Trigonal Dy4Fe3C6 from first principles

The starting structure is that of Sm4Fe3B6 (R-3m), with Sm replaced by Dy, and B replaced by C.

Method
VASP relaxed the atoms and the lattice in PBE, with PBE PAW potentials (C, Fe_pv, Dy_3), a 520 eV cutoff, Gaussian smearing of 0.1 eV and 6×6×6 k-points along the computed cell's own vectors. The spins are collinear and spin–orbit coupling is left out, so no moment has an orbital part. An atom's moment is the part within a sphere round it, so the atoms' moments needn't add up to the cell's. In a test, such moments on V to Ni lay typically 0.2 to 0.4 μB from measured ordered moments. In a test, a search of spin orders like the one below ended with antiparallel spins for three in four known antiferromagnets, and with parallel ones for seven in eight ferromagnets.

Computing times, on virtual CPUs of a shared server
Method | k-points | Work | Runs | Total CPU time
PBE (VASP) | 6×6×6 | 1 cell of 26 atoms, relaxed | 10 | 18 h
A total includes any relaxation, mostly from another method's geometry, and further runs for band edges, spin states, other properties or references, whose cells and meshes can differ.

A machine-learned potential finds that the relaxed structure, once disturbed, distorts and gains about 232 meV per atom or more. The 4f electrons of Dy are frozen in the core, as in Dy³⁺, so no computed moment includes theirs. By Hund's rules the free ion has 10 μB, from spin and orbit together, and a crystal's field can lower that. The PBE formation energy is against the pure elements, each relaxed by the same method, and has no fitted corrections. In a test on known compounds, such values lay typically 0.05 eV per atom from measured enthalpies, and over 0.18 in one case of ten.

Structure
The crystal is trigonal (R-3m). Its 26-atom cell in JSON:
{"lattice_angstrom": [[-2.7453, 4.755, 0.0], [2.7453, 4.755, 0.0], [0.0, -3.17, -14.2689]], "species": ["C", "C", "C", "C", "C", "C", "C", "C", "C", "C", "C", "C", "Fe", "Fe", "Fe", "Fe", "Fe", "Fe", "Dy", "Dy", "Dy", "Dy", "Dy", "Dy", "Dy", "Dy"], "fractional": [[0.9863, 0.5137, 0.75], [0.25, 0.9863, 0.75], [0.5137, 0.25, 0.75], [0.25, 0.5137, 0.75], [0.9863, 0.25, 0.75], [0.5137, 0.9863, 0.75], [0.4863, 0.0137, 0.25], [0.75, 0.4863, 0.25], [0.0137, 0.75, 0.25], [0.75, 0.0137, 0.25], [0.4863, 0.75, 0.25], [0.0137, 0.4863, 0.25], [0.0, 0.0, 0.0], [0.5567, 0.5567, 0.6702], [0.9433, 0.9433, 0.8298], [0.5, 0.5, 0.5], [0.0567, 0.0567, 0.1702], [0.4433, 0.4433, 0.3298], [0.6205, 0.6205, 0.8616], [0.8795, 0.8795, 0.6384], [0.2008, 0.2008, 0.6023], [0.2992, 0.2992, 0.8977], [0.1205, 0.1205, 0.3616], [0.3795, 0.3795, 0.1384], [0.7008, 0.7008, 0.1023], [0.7992, 0.7992, 0.3977]]}

Spin moments in μB, without the 4f electrons of Dy, in the same order of atoms:
PBE: 0.00 0.00 0.00 0.00 0.00 0.00 0.00 0.00 0.00 0.00 0.00 0.00 −2.96 2.37 −2.37 2.96 −2.37 2.37 0.05 −0.05 −0.14 0.14 −0.05 0.05 0.14 −0.14

Results
Property | Method and value
Net spin moment of the 26-atom cell, without the 4f electrons of Dy | PBE gives 0.00 μB
Formation energy | PBE gives 0.478 eV/atom
Volume | PBE gives 14.33 Å³ per atom

In PBE the state given has antiparallel spins that cancel, and no gap or one of under 0.1 eV. Its spins started with sizes of 3 μB on Fe. The cell was doubled to hold this order. The crystal was first relaxed from a start with parallel spins, and two other patterns of signs were then tried at that geometry. The lower lay 3 meV per atom of Fe below the first state, so it was relaxed in its turn and is the one given. The first had parallel spins, with a net moment of 13.32 μB for this cell. So small a difference leaves the true order open. The relaxation kept the symmetry of the atoms and their starting spins. Any distortions of under 0.02 Å were then averaged out.

As the formation energy is positive, the crystal is unstable against its elements in this method.